Relaxed structures from a DFT study of Li on Zn's site in ZnInGaO4 (R3m)

They can include metastable forms and reference structures, such as a clean host or a free molecule. Learned potentials proposed many of the starting structures, and made any amorphous part.

A periodic cell (Ga9In9LiO36Zn8, charge +3, net moment 2 μB), relaxed in DD-RSH-CAM:
63
Lattice="-4.966 -8.6013 0 4.966 -8.6013 0 -1.6553 -4.7785 8.5883" pbc="T T T"
Zn -0.01 -11.462 0.008
Zn 3.305 -11.409 0.019
Zn -0.018 -5.725 0.015
O -0.096 -15.155 0.527
Li 4.669 -8.535 0.457
O 1.634 -6.687 0.54
O -1.689 -12.405 0.568
O 1.666 -12.409 0.584
O -0.037 -9.557 0.584
O 3.206 -9.572 0.633
O -1.681 -6.671 0.58
O -0.019 -3.81 0.577
O 0.08 -17.21 2.382
O -1.567 -14.371 2.397
O -3.333 -11.35 2.423
O -1.779 -8.628 2.433
O 1.626 -14.364 2.54
Ga -1.639 -12.417 2.515
Ga 1.661 -12.439 2.524
O 0.026 -11.486 2.547
Ga -0.034 -9.565 2.532
Ga 3.262 -9.552 2.505
O 1.603 -8.593 2.55
Ga -1.669 -6.691 2.54
Ga 1.674 -6.703 2.475
O -0.001 -5.733 2.542
Ga -0.004 -3.81 2.526
O 3.307 -11.479 2.624
Ga 0.018 -15.335 2.656
Ga -3.342 -9.541 2.853
O -1.593 -18.052 4.42
O -3.218 -15.281 4.42
O -1.689 -12.441 4.44
O -0.04 -15.376 4.513
O -4.973 -12.445 4.53
O -0.061 -9.55 4.463
O -1.652 -6.648 4.537
O 1.737 -12.502 4.551
O -3.344 -9.547 4.666
In 3.324 -11.329 5.325
In 1.563 -14.412 5.45
In 0.125 -5.795 5.406
In -0.012 -11.476 5.502
In 1.664 -8.595 5.457
In -1.641 -14.342 5.567
In -3.3 -11.493 5.62
In -1.635 -8.603 5.633
In -0.026 -17.2 5.72
O 1.677 -10.515 6.491
O -1.691 -16.25 6.622
O -3.267 -13.396 6.577
O 0.029 -13.387 6.563
O -5.034 -10.568 6.614
O -1.639 -10.535 6.623
O 0.052 -7.662 6.555
O -3.29 -7.593 6.625
O -1.009 -5.111 7.311
O -5.344 -14.088 8.374
Zn 1.509 -10.44 8.445
Zn -3.147 -13.266 8.509
Zn -0.026 -7.806 8.496
Zn -0.013 -13.394 8.567
Zn -4.908 -10.431 8.571
